Crystal record: Na3CoP2O8 (C2/c)

The starting structure is that of Na3FeP2O8 (C2/c), with Fe replaced by Co.

Method
VASP relaxed the atoms and the lattice in PBE+U, with PBE PAW potentials (O, Na_pv, P, Co), a 520 eV cutoff, Gaussian smearing of 0.05 eV, U = 3.32 eV on Co d and 5×5×2 k-points along the computed cell's own vectors. r2SCAN was run once at that geometry, with no U, from the same starting spins. The spins are collinear and spin–orbit coupling is left out, so no moment has an orbital part. An atom's moment is the part within a sphere round it, so the atoms' moments needn't add up to the cell's. In a test, such moments on V to Ni lay typically 0.2 to 0.4 μB from measured ordered moments. In a test, a search of spin orders like the one below ended with antiparallel spins for three in four known antiferromagnets, and with parallel ones for seven in eight ferromagnets.

Computing times, on virtual CPUs of a shared server
Method | k-points | Work | Runs | Total CPU time
PBE+U (VASP) | 5×5×2 | 1 cell of 28 atoms, relaxed | 11 | 6.6 h
r2SCAN (VASP) | 5×5×2 | 1 cell of 28 atoms, fixed geometry | 1 | 92 min
A total includes any relaxation, mostly from another method's geometry, and further runs for band edges, spin states, other properties or references, whose cells and meshes can differ.

The PBE+U formation energy is against the pure elements, each relaxed by the same method but with no U on Co. It includes the fitted corrections of Wang et al. (2021) that the Materials Project uses: −0.687 eV for each O and −1.638 eV for each Co. In a test on known compounds, such values lay typically 0.05 eV per atom from measured enthalpies, and over 0.18 in one case of ten. It doesn't show whether the crystal is stable against other compounds.

Results
Property | Method and value
Net spin moment of the 28-atom cell | PBE+U gives 8.00 μB, r2SCAN gives 8.00 μB
Formation energy | PBE+U gives −2.386 eV/atom
Volume | PBE+U gives 11.63 Å³ per atom

In PBE+U the state given has parallel spins, and a gap at the computed k-points. Its spins started with sizes of 4 μB on Co. The crystal was first relaxed from a start with parallel spins, and one other pattern of signs was then tried at that geometry. The first state is the one given. The other had antiparallel spins that cancel, and lay within 1 meV per atom of Co of it, above or below. So small a difference leaves the true order open. The same was done from low starting moments on Co, which ended 32 meV per atom higher, with no moment on Co. The relaxation kept the symmetry of the atoms and their starting spins. Any distortions of under 0.02 Å were then averaged out.

Structure
The crystal is monoclinic (C2/c). Its 28-atom cell in extended XYZ format, in Å:
28
Lattice="4.5687 -2.5564 -0.0432 4.5687 2.5564 -0.0432 -0.624 0 13.9454" pbc="T T T"
O 7.039 0.494 12.726
O 1.163 0.494 8.105
O 1.475 -0.494 1.133
O 7.351 -0.494 5.754
O 4.737 1.421 12.268
O 3.464 1.421 8.563
O 3.776 -1.421 1.591
O 5.049 -1.421 5.296
O 4.972 -0.852 13.426
O 3.229 -0.852 7.406
O 3.541 0.852 0.434
O 5.284 0.852 6.453
O 5.919 0.617 4.014
O 2.906 0.617 2.872
O 2.594 -0.617 9.845
O 5.607 -0.617 10.987
Na 4.413 2.328 3.443
Na 4.101 -2.328 10.416
Na 6.022 -0.191 1.812
Na 2.804 -0.191 5.074
Na 5.71 0.191 8.785
Na 2.492 0.191 12.047
P 2.959 -0.087 1.515
P 2.647 0.087 8.488
P 5.867 -0.087 5.371
P 5.555 0.087 12.344
Co -0.312 0 6.973
Co 0 0 0

Spin moments in μB, in the same order of atoms:
PBE+U: 0.15 0.15 0.15 0.15 0.09 0.09 0.09 0.09 0.09 0.09 0.09 0.09 0.03 0.03 0.03 0.03 0.00 0.00 0.00 0.00 0.00 0.00 0.01 0.01 0.01 0.01 3.13 3.13
r2SCAN: 0.16 0.16 0.16 0.16 0.09 0.09 0.09 0.09 0.10 0.10 0.10 0.10 0.04 0.04 0.04 0.04 0.00 0.00 0.00 0.00 0.00 0.00 0.01 0.01 0.01 0.01 3.10 3.10